Relaxed structures: MgCd2Hg2Te5

In MgCd2Hg2Te5, every Te atom was replaced by S or Se. Each began in the structure of MgCd2Hg2Te5, and the atoms and the lattice relaxed within its symmetry.

MgCd2Hg2Te5 (R3m), relaxed in AM05 (VASP):
{"group": "R3m", "cell": {"a": 4.619, "c": 56.298}, "sites": [["Cd", "3a", 0, 0, 0.4], ["Cd", "3a", 0, 0, 0.5995], ["Hg", "3a", 0, 0, 0.8005], ["Hg", "3a", 0, 0, 0.9998], ["Mg", "3a", 0, 0, 0.1996], ["Te", "3a", 0, 0, 0.0502], ["Te", "3a", 0, 0, 0.2495], ["Te", "3a", 0, 0, 0.4503], ["Te", "3a", 0, 0, 0.6497], ["Te", "3a", 0, 0, 0.8509]]}

MgCd2Hg2Te5 (R3m), relaxed in BEEF-vdW (VASP):
{"group": "R3m", "cell": {"a": 4.727, "c": 57.649}, "sites": [["Cd", "3a", 0, 0, 0.4001], ["Cd", "3a", 0, 0, 0.5989], ["Hg", "3a", 0, 0, 0.8012], ["Hg", "3a", 0, 0, 0.9997], ["Mg", "3a", 0, 0, 0.1996], ["Te", "3a", 0, 0, 0.0502], ["Te", "3a", 0, 0, 0.2488], ["Te", "3a", 0, 0, 0.4504], ["Te", "3a", 0, 0, 0.6491], ["Te", "3a", 0, 0, 0.8519]]}

MgCd2Hg2Te5 (R3m), relaxed in r2SCAN+SOC (our DFT code):
{"group": "R3m", "cell": {"a": 4.629, "c": 56.44}, "sites": [["Cd", "3a", 0, 0, 0.4001], ["Cd", "3a", 0, 0, 0.5995], ["Hg", "3a", 0, 0, 0.8006], ["Hg", "3a", 0, 0, 0.9998], ["Mg", "3a", 0, 0, 0.1995], ["Te", "3a", 0, 0, 0.0501], ["Te", "3a", 0, 0, 0.2492], ["Te", "3a", 0, 0, 0.4504], ["Te", "3a", 0, 0, 0.6498], ["Te", "3a", 0, 0, 0.8511]]}

MgCd2Hg2Te5 (R3m), relaxed in LDA (CP2K):
{"group": "R3m", "cell": {"a": 4.571, "c": 55.738}, "sites": [["Cd", "3a", 0, 0, 0.4003], ["Cd", "3a", 0, 0, 0.6001], ["Hg", "3a", 0, 0, 0.0002], ["Hg", "3a", 0, 0, 0.1998], ["Mg", "3a", 0, 0, 0.8002], ["Te", "3a", 0, 0, 0.1493], ["Te", "3a", 0, 0, 0.3502], ["Te", "3a", 0, 0, 0.5499], ["Te", "3a", 0, 0, 0.7502], ["Te", "3a", 0, 0, 0.9499]]}

MgCd2Hg2S5 (R3m), relaxed in AM05 (VASP):
{"group": "R3m", "cell": {"a": 4.135, "c": 50.364}, "sites": [["Cd", "3a", 0, 0, 0.4016], ["Cd", "3a", 0, 0, 0.5998], ["Hg", "3a", 0, 0, 0.0004], ["Hg", "3a", 0, 0, 0.1982], ["Mg", "3a", 0, 0, 0.8005], ["S", "3a", 0, 0, 0.1475], ["S", "3a", 0, 0, 0.3512], ["S", "3a", 0, 0, 0.5494], ["S", "3a", 0, 0, 0.7517], ["S", "3a", 0, 0, 0.9497]]}

MgCd2Hg2S5 (R3m), relaxed in BEEF-vdW (VASP):
{"group": "R3m", "cell": {"a": 4.21, "c": 51.525}, "sites": [["Cd", "3a", 0, 0, 0.4021], ["Cd", "3a", 0, 0, 0.5996], ["Hg", "3a", 0, 0, 0.0004], ["Hg", "3a", 0, 0, 0.1975], ["Mg", "3a", 0, 0, 0.8004], ["S", "3a", 0, 0, 0.1467], ["S", "3a", 0, 0, 0.3519], ["S", "3a", 0, 0, 0.5493], ["S", "3a", 0, 0, 0.7525], ["S", "3a", 0, 0, 0.9496]]}

MgCd2Hg2S5 (R3m), relaxed in LDA (CP2K):
{"group": "R3m", "cell": {"a": 4.098, "c": 49.804}, "sites": [["Cd", "3a", 0, 0, 0.4014], ["Cd", "3a", 0, 0, 0.5998], ["Hg", "3a", 0, 0, 0.0004], ["Hg", "3a", 0, 0, 0.1985], ["Mg", "3a", 0, 0, 0.8006], ["S", "3a", 0, 0, 0.1478], ["S", "3a", 0, 0, 0.3509], ["S", "3a", 0, 0, 0.5493], ["S", "3a", 0, 0, 0.7515], ["S", "3a", 0, 0, 0.9498]]}

MgCd2Hg2Se5 (R3m), relaxed in r2SCAN (our DFT code):
{"group": "R3m", "cell": {"a": 4.331, "c": 52.819}, "sites": [["Cd", "3a", 0, 0, 0.4002], ["Cd", "3a", 0, 0, 0.5986], ["Hg", "3a", 0, 0, 0.8017], ["Hg", "3a", 0, 0, 0.9997], ["Mg", "3a", 0, 0, 0.1995], ["Se", "3a", 0, 0, 0.0503], ["Se", "3a", 0, 0, 0.2483], ["Se", "3a", 0, 0, 0.4506], ["Se", "3a", 0, 0, 0.6488], ["Se", "3a", 0, 0, 0.8524]]}

MgCd2Hg2Se5 (R3m), relaxed in AM05 (VASP):
{"group": "R3m", "cell": {"a": 4.326, "c": 52.656}, "sites": [["Cd", "3a", 0, 0, 0.4002], ["Cd", "3a", 0, 0, 0.5987], ["Hg", "3a", 0, 0, 0.8014], ["Hg", "3a", 0, 0, 0.9996], ["Mg", "3a", 0, 0, 0.1995], ["Se", "3a", 0, 0, 0.0503], ["Se", "3a", 0, 0, 0.2486], ["Se", "3a", 0, 0, 0.4506], ["Se", "3a", 0, 0, 0.649], ["Se", "3a", 0, 0, 0.8522]]}

MgCd2Hg2Se5 (R3m), relaxed in BEEF-vdW (VASP):
{"group": "R3m", "cell": {"a": 4.416, "c": 53.956}, "sites": [["Cd", "3a", 0, 0, 0.4018], ["Cd", "3a", 0, 0, 0.5997], ["Hg", "3a", 0, 0, 0.0004], ["Hg", "3a", 0, 0, 0.1979], ["Mg", "3a", 0, 0, 0.8004], ["Se", "3a", 0, 0, 0.147], ["Se", "3a", 0, 0, 0.3517], ["Se", "3a", 0, 0, 0.5494], ["Se", "3a", 0, 0, 0.7521], ["Se", "3a", 0, 0, 0.9497]]}

MgCd2Hg2Se5 (R3m), relaxed in r2SCAN+SOC (our DFT code):
{"group": "R3m", "cell": {"a": 4.325, "c": 52.716}, "sites": [["Cd", "3a", 0, 0, 0.4013], ["Cd", "3a", 0, 0, 0.5998], ["Hg", "3a", 0, 0, 0.0003], ["Hg", "3a", 0, 0, 0.1984], ["Mg", "3a", 0, 0, 0.8006], ["Se", "3a", 0, 0, 0.1478], ["Se", "3a", 0, 0, 0.351], ["Se", "3a", 0, 0, 0.5493], ["Se", "3a", 0, 0, 0.7517], ["Se", "3a", 0, 0, 0.9498]]}

MgCd2Hg2Se5 (R3m), relaxed in LDA (CP2K):
{"group": "R3m", "cell": {"a": 4.277, "c": 51.996}, "sites": [["Cd", "3a", 0, 0, 0.4001], ["Cd", "3a", 0, 0, 0.5989], ["Hg", "3a", 0, 0, 0.8011], ["Hg", "3a", 0, 0, 0.9996], ["Mg", "3a", 0, 0, 0.1995], ["Se", "3a", 0, 0, 0.0503], ["Se", "3a", 0, 0, 0.2489], ["Se", "3a", 0, 0, 0.4505], ["Se", "3a", 0, 0, 0.6492], ["Se", "3a", 0, 0, 0.8519]]}
